Relaxed structures: TaTi3Si3Ge

In TaTi3Si3Ge, one Ge atom in 4 was replaced by Ga or In. All runs used one cell of 32 atoms, in which the atoms and the lattice relaxed.

TaTi3Si3Ge (Pmm2), relaxed in r2SCAN+rVV10:
{"group": "Pmm2", "cell": {"a": 3.579, "b": 4.474, "c": 7.512}, "sites": [["Ge", "1c", 0.5, 0, 0.2491], ["Si", "1b", 0, 0.5, 0.2464], ["Si", "1b", 0, 0.5, 0.7543], ["Si", "1c", 0.5, 0, 0.7504], ["Ta", "1d", 0.5, 0.5, 0.5009], ["Ti", "1a", 0, 0, 0.5067], ["Ti", "1a", 0, 0, 0.9931], ["Ti", "1d", 0.5, 0.5, 0.999]]}

Ga substituting for Ge in TaTi3Si3Ge (Pmm2), 1 in 4, relaxed in r2SCAN:
{"group": "Fmm2", "cell": {"a": 8.908, "b": 14.384, "c": 15.101}, "sites": [["Ga", "4a", 0, 0, 0.2765], ["Ge", "4a", 0, 0, 0.7754], ["Ge", "8c", 0, 0.2494, 0.2758], ["Si", "4a", 0, 0, 0.0232], ["Si", "4a", 0, 0, 0.527], ["Si", "8c", 0, 0.2498, 0.0252], ["Si", "16e", 0.2342, 0.1248, 0.2769], ["Si", "16e", 0.2489, 0.1251, 0.0233], ["Ta", "8b", 0.25, 0.25, 0.15], ["Ta", "8d", 0.2477, 0, 0.1499], ["Ti", "8b", 0.25, 0.25, 0.4008], ["Ti", "8c", 0, 0.1251, 0.9023], ["Ti", "8c", 0, 0.1253, 0.1447], ["Ti", "8c", 0, 0.1254, 0.6484], ["Ti", "8c", 0, 0.1258, 0.4066], ["Ti", "8d", 0.2476, 0, 0.4009]]}

Ga substituting for Ge in TaTi3Si3Ge (Pmm2), 1 in 4, relaxed in PBE:
{"group": "Fmm2", "cell": {"a": 8.99, "b": 14.426, "c": 15.162}, "sites": [["Ga", "4a", 0, 0, 0.2765], ["Ge", "4a", 0, 0, 0.7754], ["Ge", "8c", 0, 0.25, 0.2758], ["Si", "4a", 0, 0, 0.0238], ["Si", "4a", 0, 0, 0.5265], ["Si", "8c", 0, 0.2498, 0.0252], ["Si", "16e", 0.2371, 0.1249, 0.2771], ["Si", "16e", 0.2492, 0.1248, 0.0231], ["Ta", "8b", 0.25, 0.25, 0.1497], ["Ta", "8d", 0.2478, 0, 0.15], ["Ti", "8b", 0.25, 0.25, 0.4011], ["Ti", "8c", 0, 0.125, 0.903], ["Ti", "8c", 0, 0.1252, 0.6477], ["Ti", "8c", 0, 0.1255, 0.1449], ["Ti", "8c", 0, 0.126, 0.4065], ["Ti", "8d", 0.2477, 0, 0.4007]]}

Ga substituting for Ge in TaTi3Si3Ge (Pmm2), 1 in 4, relaxed in r2SCAN+rVV10:
{"group": "Fmm2", "cell": {"a": 8.865, "b": 14.36, "c": 15.086}, "sites": [["Ga", "4a", 0, 0, 0.4757], ["Ge", "4a", 0, 0, 0.9747], ["Ge", "8c", 0, 0.2495, 0.4751], ["Si", "4a", 0, 0, 0.2225], ["Si", "4a", 0, 0, 0.7261], ["Si", "8c", 0, 0.2498, 0.2244], ["Si", "16e", 0.2351, 0.1246, 0.4762], ["Si", "16e", 0.2492, 0.1253, 0.2225], ["Ta", "8b", 0.25, 0.25, 0.3494], ["Ta", "8d", 0.2477, 0, 0.349], ["Ti", "8b", 0.25, 0.25, 0.0999], ["Ti", "8c", 0, 0.1252, 0.1016], ["Ti", "8c", 0, 0.1254, 0.8477], ["Ti", "8c", 0, 0.1254, 0.3442], ["Ti", "8c", 0, 0.1258, 0.6056], ["Ti", "8d", 0.2477, 0, 0.6003]]}

In substituting for Ge in TaTi3Si3Ge (Pmm2), 1 in 4, relaxed in r2SCAN:
{"group": "Fmm2", "cell": {"a": 8.95, "b": 14.436, "c": 15.178}, "sites": [["Ge", "4a", 0, 0, 0.9747], ["Ge", "8c", 0, 0.248, 0.4751], ["In", "4a", 0, 0, 0.476], ["Si", "4a", 0, 0, 0.2229], ["Si", "4a", 0, 0, 0.7259], ["Si", "8c", 0, 0.2498, 0.2244], ["Si", "16e", 0.25, 0.1277, 0.2226], ["Si", "16e", 0.25, 0.1239, 0.9759], ["Ta", "8b", 0.25, 0.25, 0.3507], ["Ta", "8d", 0.2491, 0, 0.3459], ["Ti", "8b", 0.25, 0.25, 0.0984], ["Ti", "8c", 0, 0.1253, 0.1026], ["Ti", "8c", 0, 0.1255, 0.8465], ["Ti", "8c", 0, 0.1284, 0.3412], ["Ti", "8c", 0, 0.1288, 0.6088], ["Ti", "8d", 0.249, 0, 0.6036]]}

In substituting for Ge in TaTi3Si3Ge (Pmm2), 1 in 4, relaxed in PBE:
{"group": "Fmm2", "cell": {"a": 9.036, "b": 14.471, "c": 15.243}, "sites": [["Ge", "4a", 0, 0, 0.7755], ["Ge", "8c", 0, 0.2476, 0.2758], ["In", "4a", 0, 0, 0.2767], ["Si", "4a", 0, 0, 0.0238], ["Si", "4a", 0, 0, 0.5267], ["Si", "8c", 0, 0.2498, 0.0252], ["Si", "16e", 0.2468, 0.124, 0.7768], ["Si", "16e", 0.2499, 0.1273, 0.5232], ["Ta", "8b", 0.25, 0.25, 0.1511], ["Ta", "8d", 0.2488, 0, 0.1468], ["Ti", "8b", 0.25, 0.25, 0.3994], ["Ti", "8c", 0, 0.1253, 0.9039], ["Ti", "8c", 0, 0.1254, 0.6468], ["Ti", "8c", 0, 0.1283, 0.1416], ["Ti", "8c", 0, 0.1287, 0.4099], ["Ti", "8d", 0.2486, 0, 0.4041]]}

In substituting for Ge in TaTi3Si3Ge (Pmm2), 1 in 4, relaxed in r2SCAN+rVV10:
{"group": "Fmm2", "cell": {"a": 8.909, "b": 14.411, "c": 15.159}, "sites": [["Ge", "4a", 0, 0, 0.7755], ["Ge", "8c", 0, 0.2481, 0.2758], ["In", "4a", 0, 0, 0.2768], ["Si", "4a", 0, 0, 0.0237], ["Si", "4a", 0, 0, 0.5265], ["Si", "8c", 0, 0.2498, 0.0251], ["Si", "16e", 0.2498, 0.1239, 0.7767], ["Si", "16e", 0.2499, 0.1278, 0.0233], ["Ta", "8b", 0.25, 0.25, 0.1515], ["Ta", "8d", 0.249, 0, 0.1467], ["Ti", "8b", 0.25, 0.25, 0.3991], ["Ti", "8c", 0, 0.1253, 0.9033], ["Ti", "8c", 0, 0.1255, 0.6473], ["Ti", "8c", 0, 0.1284, 0.1421], ["Ti", "8c", 0, 0.1287, 0.4093], ["Ti", "8d", 0.249, 0, 0.4043]]}
